HfZr3Ti2N6 (Amm2)

The starting structure is that of TiN (Fm-3m), with 1/2 of the Ti replaced by Zr and 1/6 of the Ti replaced by Hf in one ordered arrangement.

How was it computed?
Structure relaxed by r2SCAN in the program VASP. Relaxed separately: PBE (VASP) and the machine-learned potential MACE-MPA-0.

Computing times, on virtual CPUs of a shared server
Method | k-points | One run
r2SCAN (VASP) | 8×8×8 | not given
r2SCAN (GPAW) | 8×8×8 | 29 min on 8 CPUs
PBE (VASP) | 8×8×8 | not given
TPSS (VASP) | 8×8×8 | not given
MACE-MPA-0 | n/a | under 1 s on 1 CPU
One run is the wall time to compute the 12-atom cell from scratch, at fixed geometry with those k-points, plus any analysis of its bands, orbitals and charges, which differs between methods.

The density of states is a broadened average over interpolated bands, and can be 20% or more from the value at the Fermi level itself.

What does the calculation predict?
Property | r2SCAN | PBE | MACE-MPA-0
Formation energy (eV/atom) | −1.945 | −1.713 | −1.721
Volume per atom (Å³) | 11.27 | 11.36 | 11.41
Bulk modulus (GPa) | n/a | n/a | 265
Density of states within 0.4 eV of E_F (states/eV per atom) | 0.35 | 0.37 | n/a

It has no band gap in r2SCAN, and the states at the Fermi level are mainly Ti d and Zr d.

What is known of its stability?
At 0 K, MACE-MPA-0 finds no imaginary vibration in a supercell of 24 atoms.

Where are the atoms?
The crystal is orthorhombic (Amm2). Its primitive cell in POSCAR format:
HfZr3Ti2N6
1.0
0 4.4846 0
2.2419 0 -6.7275
-2.2419 0 -6.7275
N Ti Zr Hf
6 2 3 1
Direct
0.5 0.668 0.668
0.5 0.3353 0.3353
0.5 0.997 0.997
0 0.1651 0.1651
0 0.8354 0.8354
0 0.4994 0.4994
0 0.0011 0.0011
0.5 0.5012 0.5012
0 0.6598 0.6598
0 0.3394 0.3394
0.5 0.159 0.159
0.5 0.8392 0.8392